Relaxed structures: Mg2Cd4TeSSe4

In Mg2Cd4TeSSe4, every Cd atom was replaced by Zn, Hg or Pb. Each began in the structure of Mg2Cd4TeSSe4, and the atoms and the lattice relaxed within its symmetry.

Mg2Cd4TeSSe4 (C2/m), relaxed in mBEEF (VASP):
{"group": "C2/m", "cell": {"a": 6.946, "b": 12.047, "c": 6.927, "beta": 109.41}, "sites": [["Cd", "8j", 0.2389, 0.17, 0.2445], ["Mg", "4i", 0.224, 0, 0.7626], ["S", "2a", 0, 0, 0], ["Se", "4g", 0, 0.3389, 0], ["Se", "4h", 0, 0.1572, 0.5], ["Te", "2d", 0, 0.5, 0.5]]}

Mg2Cd4TeSSe4 (C2/m), relaxed in HISS (our DFT code):
{"group": "C2/m", "cell": {"a": 6.92, "b": 11.976, "c": 6.895, "beta": 109.41}, "sites": [["Cd", "8j", 0.2378, 0.3294, 0.744], ["Mg", "4i", 0.2245, 0.5, 0.2621], ["S", "2d", 0, 0.5, 0.5], ["Se", "4g", 0, 0.3402, 0], ["Se", "4h", 0, 0.1629, 0.5], ["Te", "2a", 0, 0, 0]]}

Mg2Zn4TeSSe4 (C2/m), unstable to distortion according to a learned potential, relaxed in PBEsol (our DFT code):
{"group": "C2/m", "cell": {"a": 6.613, "b": 11.369, "c": 6.591, "beta": 110.09}, "sites": [["Mg", "4i", 0.2264, 0, 0.7641], ["S", "2a", 0, 0, 0], ["Se", "4g", 0, 0.3263, 0], ["Se", "4h", 0, 0.1708, 0.5], ["Te", "2d", 0, 0.5, 0.5], ["Zn", "8j", 0.2336, 0.17, 0.2448]]}

Mg2Zn4TeSSe4 (C2/m), unstable to distortion according to a learned potential, relaxed in r2SCAN+rVV10 (our DFT code):
{"group": "C2/m", "cell": {"a": 6.638, "b": 11.413, "c": 6.61, "beta": 110.07}, "sites": [["Mg", "4i", 0.2273, 0.5, 0.2648], ["S", "2d", 0, 0.5, 0.5], ["Se", "4g", 0, 0.3306, 0], ["Se", "4h", 0, 0.1737, 0.5], ["Te", "2a", 0, 0, 0], ["Zn", "8j", 0.2344, 0.3293, 0.7464]]}

Mg2Zn4TeSSe4 (C2/m), unstable to distortion according to a learned potential, relaxed in HSE06 (our DFT code):
{"group": "C2/m", "cell": {"a": 6.671, "b": 11.47, "c": 6.644, "beta": 109.94}, "sites": [["Mg", "4i", 0.2262, 0, 0.7642], ["S", "2a", 0, 0, 0], ["Se", "4g", 0, 0.3265, 0], ["Se", "4h", 0, 0.169, 0.5], ["Te", "2d", 0, 0.5, 0.5], ["Zn", "8j", 0.234, 0.1707, 0.2458]]}

Mg2Zn4TeSSe4 (C2/m), unstable to distortion according to a learned potential, relaxed in HISS (our DFT code):
{"group": "C2/m", "cell": {"a": 6.66, "b": 11.432, "c": 6.632, "beta": 110.1}, "sites": [["Mg", "4i", 0.2266, 0, 0.7654], ["S", "2a", 0, 0, 0], ["Se", "4g", 0, 0.3255, 0], ["Se", "4h", 0, 0.169, 0.5], ["Te", "2d", 0, 0.5, 0.5], ["Zn", "8j", 0.2334, 0.1711, 0.2468]]}

Mg2Zn4TeSSe4 (C2/m), unstable to distortion according to a learned potential, relaxed in LDA (CP2K):
{"group": "C2/m", "cell": {"a": 6.578, "b": 11.305, "c": 6.558, "beta": 109.97}, "sites": [["Mg", "4i", 0.2274, 0, 0.762], ["S", "2a", 0, 0, 0], ["Se", "4g", 0, 0.3256, 0], ["Se", "4h", 0, 0.172, 0.5], ["Te", "2d", 0, 0.5, 0.5], ["Zn", "8j", 0.2326, 0.1688, 0.2435]]}

Mg2Hg4TeSSe4 (C2/m), unstable to distortion according to a learned potential, relaxed in PBEsol (our DFT code):
{"group": "C2/m", "cell": {"a": 6.875, "b": 12.105, "c": 6.871, "beta": 108.63}, "sites": [["Hg", "8j", 0.2383, 0.1687, 0.2436], ["Mg", "4i", 0.2221, 0, 0.7654], ["S", "2a", 0, 0, 0], ["Se", "4g", 0, 0.3399, 0], ["Se", "4h", 0, 0.155, 0.5], ["Te", "2d", 0, 0.5, 0.5]]}

Mg2Hg4TeSSe4 (C2/m), unstable to distortion according to a learned potential, relaxed in r2SCAN+rVV10 (our DFT code):
{"group": "C2/m", "cell": {"a": 6.896, "b": 12.203, "c": 6.884, "beta": 108.58}, "sites": [["Hg", "8j", 0.239, 0.1692, 0.2445], ["Mg", "4i", 0.2221, 0, 0.766], ["S", "2a", 0, 0, 0], ["Se", "4g", 0, 0.3408, 0], ["Se", "4h", 0, 0.1533, 0.5], ["Te", "2d", 0, 0.5, 0.5]]}

Mg2Hg4TeSSe4 (C2/m), unstable to distortion according to a learned potential, relaxed in HSE06 (our DFT code):
{"group": "C2/m", "cell": {"a": 6.917, "b": 12.254, "c": 6.902, "beta": 108.42}, "sites": [["Hg", "8j", 0.2378, 0.1688, 0.2438], ["Mg", "4i", 0.2202, 0, 0.7646], ["S", "2a", 0, 0, 0], ["Se", "4g", 0, 0.3395, 0], ["Se", "4h", 0, 0.153, 0.5], ["Te", "2d", 0, 0.5, 0.5]]}

Mg2Hg4TeSSe4 (C2/m), unstable to distortion according to a learned potential, relaxed in HISS (our DFT code):
{"group": "C2/m", "cell": {"a": 6.911, "b": 12.201, "c": 6.887, "beta": 108.43}, "sites": [["Hg", "8j", 0.2375, 0.3313, 0.7442], ["Mg", "4i", 0.2189, 0.5, 0.264], ["S", "2d", 0, 0.5, 0.5], ["Se", "4g", 0, 0.3465, 0], ["Se", "4h", 0, 0.1626, 0.5], ["Te", "2a", 0, 0, 0]]}

Mg2Pb4TeSSe4 (C2/m), relaxed in PBEsol (our DFT code):
{"group": "C2/m", "cell": {"a": 7.285, "b": 12.66, "c": 7.269, "beta": 110.5}, "sites": [["Mg", "4i", 0.2318, 0, 0.7629], ["Pb", "8j", 0.2387, 0.1713, 0.2404], ["S", "2a", 0, 0, 0], ["Se", "4g", 0, 0.3585, 0], ["Se", "4h", 0, 0.1483, 0.5], ["Te", "2d", 0, 0.5, 0.5]]}

Mg2Pb4TeSSe4 (C2/m), relaxed in mBEEF (VASP):
{"group": "C2/m", "cell": {"a": 7.342, "b": 12.806, "c": 7.33, "beta": 110.82}, "sites": [["Mg", "4i", 0.2331, 0, 0.7652], ["Pb", "8j", 0.2409, 0.1695, 0.2428], ["S", "2a", 0, 0, 0], ["Se", "4g", 0, 0.3589, 0], ["Se", "4h", 0, 0.1454, 0.5], ["Te", "2d", 0, 0.5, 0.5]]}

Mg2Pb4TeSSe4 (C2/m), relaxed in r2SCAN+rVV10 (our DFT code):
{"group": "C2/m", "cell": {"a": 7.312, "b": 12.764, "c": 7.3, "beta": 110.72}, "sites": [["Mg", "4i", 0.2328, 0, 0.7637], ["Pb", "8j", 0.2391, 0.1711, 0.2409], ["S", "2a", 0, 0, 0], ["Se", "4g", 0, 0.359, 0], ["Se", "4h", 0, 0.1471, 0.5], ["Te", "2d", 0, 0.5, 0.5]]}

Mg2Pb4TeSSe4 (C2/m), relaxed in HSE06 (our DFT code):
{"group": "C2/m", "cell": {"a": 7.347, "b": 12.787, "c": 7.333, "beta": 110.68}, "sites": [["Mg", "4i", 0.2338, 0.5, 0.2632], ["Pb", "8j", 0.2387, 0.3299, 0.7411], ["S", "2d", 0, 0.5, 0.5], ["Se", "4g", 0, 0.3531, 0], ["Se", "4h", 0, 0.1413, 0.5], ["Te", "2a", 0, 0, 0]]}

Mg2Pb4TeSSe4 (C2/m), relaxed in HISS (our DFT code):
{"group": "C2/m", "cell": {"a": 7.33, "b": 12.758, "c": 7.317, "beta": 110.66}, "sites": [["Mg", "4i", 0.2335, 0.5, 0.2646], ["Pb", "8j", 0.2392, 0.3303, 0.7417], ["S", "2d", 0, 0.5, 0.5], ["Se", "4g", 0, 0.3526, 0], ["Se", "4h", 0, 0.1419, 0.5], ["Te", "2a", 0, 0, 0]]}

Mg2Pb4TeSSe4 (C2/m), relaxed in LDA (CP2K):
{"group": "C2/m", "cell": {"a": 7.211, "b": 12.482, "c": 7.196, "beta": 110.21}, "sites": [["Mg", "4i", 0.2335, 0.5, 0.261], ["Pb", "8j", 0.2385, 0.3292, 0.7404], ["S", "2d", 0, 0.5, 0.5], ["Se", "4g", 0, 0.3487, 0], ["Se", "4h", 0, 0.1443, 0.5], ["Te", "2a", 0, 0, 0]]}

Mg2Zn4TeSSe4 (C2/m), held on the lattice of Mg2Cd4TeSSe4, relaxed in r2SCAN (our DFT code):
{"group": "C2/m", "cell": {"a": 6.942, "b": 12.018, "c": 6.919, "beta": 109.43}, "sites": [["Mg", "4i", 0.2107, 0, 0.7517], ["S", "2a", 0, 0, 0], ["Se", "4g", 0, 0.3185, 0], ["Se", "4h", 0, 0.1662, 0.5], ["Te", "2d", 0, 0.5, 0.5], ["Zn", "8j", 0.2246, 0.1703, 0.2412]]}

Mg2Zn4TeSSe4 (C2/m), held on the lattice of Mg2Cd4TeSSe4, relaxed in PBEsol (our DFT code):
{"group": "C2/m", "cell": {"a": 6.883, "b": 11.91, "c": 6.856, "beta": 109.47}, "sites": [["Mg", "4i", 0.2147, 0, 0.7567], ["S", "2a", 0, 0, 0], ["Se", "4g", 0, 0.3199, 0], ["Se", "4h", 0, 0.1688, 0.5], ["Te", "2d", 0, 0.5, 0.5], ["Zn", "8j", 0.2286, 0.1706, 0.2428]]}

Mg2Zn4TeSSe4 (C2/m), held on the lattice of Mg2Cd4TeSSe4, relaxed in HSE06 (our DFT code):
{"group": "C2/m", "cell": {"a": 6.937, "b": 12.01, "c": 6.913, "beta": 109.41}, "sites": [["Mg", "4i", 0.2099, 0.5, 0.2501], ["S", "2d", 0, 0.5, 0.5], ["Se", "4g", 0, 0.3341, 0], ["Se", "4h", 0, 0.1813, 0.5], ["Te", "2a", 0, 0, 0], ["Zn", "8j", 0.2245, 0.3302, 0.7401]]}

Mg2Zn4TeSSe4 (C2/m), held on the lattice of Mg2Cd4TeSSe4, relaxed in HISS (our DFT code):
{"group": "C2/m", "cell": {"a": 6.92, "b": 11.976, "c": 6.895, "beta": 109.41}, "sites": [["Mg", "4i", 0.2101, 0.5, 0.2503], ["S", "2d", 0, 0.5, 0.5], ["Se", "4g", 0, 0.3344, 0], ["Se", "4h", 0, 0.1827, 0.5], ["Te", "2a", 0, 0, 0], ["Zn", "8j", 0.2222, 0.3299, 0.7404]]}

Mg2Zn4TeSSe4 (C2/m), held on the lattice of Mg2Cd4TeSSe4, relaxed in LDA (CP2K):
{"group": "C2/m", "cell": {"a": 6.853, "b": 11.873, "c": 6.83, "beta": 109.38}, "sites": [["Mg", "4i", 0.2166, 0.5, 0.2554], ["S", "2d", 0, 0.5, 0.5], ["Se", "4g", 0, 0.3302, 0], ["Se", "4h", 0, 0.1812, 0.5], ["Te", "2a", 0, 0, 0], ["Zn", "8j", 0.2274, 0.3307, 0.7415]]}
